Relaxed structures: HfTi2SiO8

One point defect at a time was put into HfTi2SiO8: Si-on-Ti antisite (site 1 of 2); Ti vacancy (site 2 of 2). The perfect cell has 48 atoms. Its lattice was held, and the atoms relaxed.

HfTi2SiO8 (Imm2), relaxed in r2SCAN:
{"group": "Imm2", "cell": {"a": 6.419, "b": 6.461, "c": 5.935}, "sites": [["Hf", "2b", 0, 0.5, 0.501], ["O", "4c", 0.2032, 0.5, 0.2341], ["O", "4c", 0.2104, 0.5, 0.762], ["O", "4d", 0, 0.1829, 0.4773], ["O", "4d", 0, 0.1844, 0.0221], ["Si", "2a", 0, 0, 0.2551], ["Ti", "2a", 0, 0, 0.7526], ["Ti", "2b", 0, 0.5, 0.0004]]}

HfTi2SiO8 (Imm2), relaxed in r2SCAN+D3(BJ):
{"group": "Imm2", "cell": {"a": 6.401, "b": 6.442, "c": 5.926}, "sites": [["Hf", "2b", 0, 0.5, 0.5011], ["O", "4c", 0.2033, 0.5, 0.2341], ["O", "4c", 0.2108, 0.5, 0.762], ["O", "4d", 0, 0.183, 0.4774], ["O", "4d", 0, 0.1847, 0.0221], ["Si", "2a", 0, 0, 0.255], ["Ti", "2a", 0, 0, 0.7525], ["Ti", "2b", 0, 0.5, 0.0003]]}

A neutral Si-on-Ti antisite (site 1 of 2) in HfTi2SiO8 (Imm2), 48-atom cell, relaxed in r2SCAN (doubtful: the cell's symmetry or starting geometry may have kept it from a lower structure):
{"group": "Fmm2", "cell": {"a": 12.838, "b": 12.923, "c": 11.871}, "sites": [["Hf", "8c", 0, 0.2496, 0.2501], ["Hf", "8d", 0.2464, 0, 0.4996], ["O", "8c", 0, 0.0889, 0.7501], ["O", "8c", 0, 0.0895, 0.5014], ["O", "8c", 0, 0.0915, 0.9866], ["O", "8c", 0, 0.0917, 0.2639], ["O", "8d", 0.139, 0, 0.631], ["O", "8d", 0.1446, 0, 0.3686], ["O", "8d", 0.1446, 0, 0.8684], ["O", "8d", 0.1506, 0, 0.1327], ["O", "16e", 0.1012, 0.2493, 0.3836], ["O", "16e", 0.1053, 0.2479, 0.1193], ["O", "16e", 0.2483, 0.1577, 0.739], ["O", "16e", 0.2493, 0.1586, 0.5112], ["Si", "4a", 0, 0, 0.3734], ["Si", "4a", 0, 0, 0.6289], ["Si", "4a", 0, 0, 0.8691], ["Si", "8b", 0.25, 0.25, 0.1226], ["Ti", "4a", 0, 0, 0.1182], ["Ti", "8b", 0.25, 0.25, 0.3741], ["Ti", "8c", 0, 0.2436, 0.5017], ["Ti", "8d", 0.2465, 0, 0.7482]]}

A neutral Si-on-Ti antisite (site 1 of 2) in HfTi2SiO8 (Imm2), 48-atom cell, relaxed in PBEsol (doubtful: the cell's symmetry or starting geometry may have kept it from a lower structure):
{"group": "Fmm2", "cell": {"a": 12.836, "b": 12.91, "c": 11.843}, "sites": [["Hf", "8c", 0, 0.2496, 0.2501], ["Hf", "8d", 0.247, 0, 0.4994], ["O", "8c", 0, 0.0892, 0.7498], ["O", "8c", 0, 0.0898, 0.5013], ["O", "8c", 0, 0.0916, 0.2635], ["O", "8c", 0, 0.0917, 0.9871], ["O", "8d", 0.1398, 0, 0.6311], ["O", "8d", 0.1445, 0, 0.8683], ["O", "8d", 0.1451, 0, 0.3683], ["O", "8d", 0.1505, 0, 0.1331], ["O", "16e", 0.1011, 0.2494, 0.3838], ["O", "16e", 0.1052, 0.2478, 0.1192], ["O", "16e", 0.2484, 0.1576, 0.7393], ["O", "16e", 0.2495, 0.1585, 0.5107], ["Si", "4a", 0, 0, 0.3746], ["Si", "4a", 0, 0, 0.6279], ["Si", "4a", 0, 0, 0.8692], ["Si", "8b", 0.25, 0.25, 0.1227], ["Ti", "4a", 0, 0, 0.1194], ["Ti", "8b", 0.25, 0.25, 0.3737], ["Ti", "8c", 0, 0.2449, 0.5016], ["Ti", "8d", 0.2466, 0, 0.7481]]}

A neutral Si-on-Ti antisite (site 1 of 2) in HfTi2SiO8 (Imm2), 48-atom cell, relaxed in r2SCAN+D3(BJ) (doubtful: the cell's symmetry or starting geometry may have kept it from a lower structure):
{"group": "Fmm2", "cell": {"a": 12.802, "b": 12.885, "c": 11.852}, "sites": [["Hf", "8c", 0, 0.2497, 0.25], ["Hf", "8d", 0.2465, 0, 0.4995], ["O", "8c", 0, 0.089, 0.75], ["O", "8c", 0, 0.0897, 0.5013], ["O", "8c", 0, 0.0917, 0.2638], ["O", "8c", 0, 0.0917, 0.9867], ["O", "8d", 0.139, 0, 0.6309], ["O", "8d", 0.1443, 0, 0.8685], ["O", "8d", 0.1445, 0, 0.3685], ["O", "8d", 0.1505, 0, 0.1328], ["O", "16e", 0.1012, 0.2494, 0.3836], ["O", "16e", 0.1055, 0.2478, 0.1193], ["O", "16e", 0.2482, 0.1575, 0.739], ["O", "16e", 0.2493, 0.1585, 0.5112], ["Si", "4a", 0, 0, 0.3738], ["Si", "4a", 0, 0, 0.6286], ["Si", "4a", 0, 0, 0.8692], ["Si", "8b", 0.25, 0.25, 0.1226], ["Ti", "4a", 0, 0, 0.1189], ["Ti", "8b", 0.25, 0.25, 0.3741], ["Ti", "8c", 0, 0.2442, 0.5017], ["Ti", "8d", 0.2464, 0, 0.7482]]}

A neutral Ti vacancy (site 2 of 2) in HfTi2SiO8 (Imm2), 48-atom cell, spin-polarized, relaxed in r2SCAN (doubtful: the cell's symmetry or starting geometry may have kept it from a lower structure):
{"group": "Fmm2", "cell": {"a": 12.838, "b": 12.923, "c": 11.871}, "sites": [["Hf", "4a", 0, 0, 0.0152], ["Hf", "4a", 0, 0, 0.4891], ["Hf", "8b", 0.25, 0.25, 0.2483], ["O", "8c", 0, 0.1524, 0.7329], ["O", "8c", 0, 0.1576, 0.5051], ["O", "8c", 0, 0.1587, 0.0139], ["O", "8c", 0, 0.1684, 0.2383], ["O", "8d", 0.099, 0, 0.626], ["O", "8d", 0.102, 0, 0.8731], ["O", "8d", 0.1146, 0, 0.1265], ["O", "8d", 0.1324, 0, 0.3922], ["O", "16e", 0.1461, 0.2472, 0.6164], ["O", "16e", 0.1495, 0.249, 0.3821], ["O", "16e", 0.2436, 0.0923, 0.7641], ["O", "16e", 0.2456, 0.0932, 0.9887], ["Si", "8c", 0, 0.2484, 0.6187], ["Si", "8d", 0.235, 0, 0.8738], ["Ti", "4a", 0, 0, 0.744], ["Ti", "8b", 0.25, 0.25, 0.498], ["Ti", "8c", 0, 0.2441, 0.365], ["Ti", "8d", 0.2498, 0, 0.1367]]}

A neutral Ti vacancy (site 2 of 2) in HfTi2SiO8 (Imm2), 48-atom cell, spin-polarized, relaxed in PBEsol (doubtful):
{"group": "Fmm2", "cell": {"a": 12.836, "b": 12.91, "c": 11.843}, "sites": [["Hf", "4a", 0, 0, 0.0142], ["Hf", "4a", 0, 0, 0.4855], ["Hf", "8b", 0.25, 0.25, 0.2486], ["O", "8c", 0, 0.1524, 0.734], ["O", "8c", 0, 0.1575, 0.5056], ["O", "8c", 0, 0.159, 0.013], ["O", "8c", 0, 0.1681, 0.238], ["O", "8d", 0.0991, 0, 0.6265], ["O", "8d", 0.1032, 0, 0.8729], ["O", "8d", 0.1117, 0, 0.1293], ["O", "8d", 0.1272, 0, 0.3864], ["O", "16e", 0.1452, 0.2468, 0.6172], ["O", "16e", 0.149, 0.2491, 0.3822], ["O", "16e", 0.2447, 0.0922, 0.7637], ["O", "16e", 0.2454, 0.0943, 0.9908], ["Si", "8c", 0, 0.2477, 0.6195], ["Si", "8d", 0.239, 0, 0.8762], ["Ti", "4a", 0, 0, 0.7428], ["Ti", "8b", 0.25, 0.25, 0.4983], ["Ti", "8c", 0, 0.243, 0.3652], ["Ti", "8d", 0.2483, 0, 0.1325]]}

A neutral Ti vacancy (site 2 of 2) in HfTi2SiO8 (Imm2), 48-atom cell, spin-polarized, relaxed in r2SCAN+D3(BJ) (doubtful: the cell's symmetry or starting geometry may have kept it from a lower structure):
{"group": "Fmm2", "cell": {"a": 12.802, "b": 12.885, "c": 11.852}, "sites": [["Hf", "4a", 0, 0, 0.0154], ["Hf", "4a", 0, 0, 0.4885], ["Hf", "8b", 0.25, 0.25, 0.2483], ["O", "8c", 0, 0.1526, 0.733], ["O", "8c", 0, 0.1575, 0.5053], ["O", "8c", 0, 0.1587, 0.0134], ["O", "8c", 0, 0.1677, 0.2382], ["O", "8d", 0.099, 0, 0.6258], ["O", "8d", 0.1019, 0, 0.8731], ["O", "8d", 0.1141, 0, 0.1276], ["O", "8d", 0.1321, 0, 0.3913], ["O", "16e", 0.1458, 0.2473, 0.6165], ["O", "16e", 0.1495, 0.2488, 0.3822], ["O", "16e", 0.2434, 0.0923, 0.7641], ["O", "16e", 0.2455, 0.0933, 0.9888], ["Si", "8c", 0, 0.2486, 0.6188], ["Si", "8d", 0.2351, 0, 0.8738], ["Ti", "4a", 0, 0, 0.744], ["Ti", "8b", 0.25, 0.25, 0.4981], ["Ti", "8c", 0, 0.2439, 0.3649], ["Ti", "8d", 0.2498, 0, 0.1364]]}
